Computed properties of LuZrPt2Au2 (Cm)

This crystal was derived from LuZrAu4 (C2/m; itself made from ZrAg2 by substitution) by replacing 50% of the Au by Pt in an ordered pattern.

Method
We optimised the atoms and lattice with plane-wave PBE, keeping the symmetry. For comparison we relaxed it with the machine-learned potential SevenNet-l3i5.

Computing times, on virtual CPUs of a shared Intel Xeon (Granite Rapids) server
Method | k-points | One run
PBE | 11×11×6 | 4.3 min on 2 CPUs
r2SCAN | 11×11×6 | 2.9 min on 2 CPUs
SevenNet-l3i5 | n/a | under 1 s on 1 CPU
One run is the wall time to compute the 6-atom cell from scratch, at fixed geometry with those k-points, plus any analysis of its bands, orbitals and charges, which differs between methods.

The density of states is a broadened average over interpolated bands, and can be 20% or more from the value at the Fermi level itself.

Structure
{"space_group": "Cm (No. 8)", "abc_angstrom": [9.544, 3.582, 7.17], "angles": [90, 111.91, 90], "sites": [["Zr", "2a", 0.9921, 0, 0.4964], ["Lu", "2a", 0.995, 0, 0.9972], ["Pt", "2a", 0.3412, 0, 0.6584], ["Au", "2a", 0.6664, 0, 0.8265], ["Pt", "2a", 0.3415, 0, 0.1844], ["Au", "2a", 0.6638, 0, 0.3371]]}

Properties
Property | PBE | SevenNet-l3i5
Formation energy (eV/atom) | −0.922 | −0.972
Volume per atom (Å³) | 18.95 | 19.10
Bulk modulus (GPa) | n/a | 142
Density of states within 0.4 eV of E_F (states/eV per atom) | 0.38 | n/a

It has no band gap in PBE.

Stability
At 0 K, SevenNet-l3i5 finds no imaginary vibration in a supercell of 48 atoms.